Relaxed structures: Cs2PbCl6

In Cs2PbCl6, one Pb atom in 4 was replaced by Ga or Sb. All runs used one cell of 36 atoms, in which the atoms and the lattice relaxed.

Ga substituting for Pb in Cs2PbCl6 (Fm-3m), 1 in 4, spin-polarized, relaxed in PBE (VASP):
{"group": "Pm-3m", "cell": {"a": 10.765}, "sites": [["Cl", "6e", 0, 0, 0.2219], ["Cl", "6f", 0.2384, 0.5, 0.5], ["Cl", "12h", 0, 0.2607, 0.5], ["Cs", "8g", 0.2478, 0.2478, 0.2478], ["Ga", "1a", 0, 0, 0], ["Pb", "3c", 0, 0.5, 0.5]]}

Sb substituting for Pb in Cs2PbCl6 (Fm-3m), 1 in 4, relaxed in PBE (VASP) (doubtful):
{"group": "Pm-3m", "cell": {"a": 10.792}, "sites": [["Cl", "6e", 0, 0, 0.2324], ["Cl", "6f", 0.24, 0.5, 0.5], ["Cl", "12h", 0, 0.2601, 0.5], ["Cs", "8g", 0.2531, 0.2531, 0.2531], ["Pb", "3c", 0, 0.5, 0.5], ["Sb", "1a", 0, 0, 0]]}
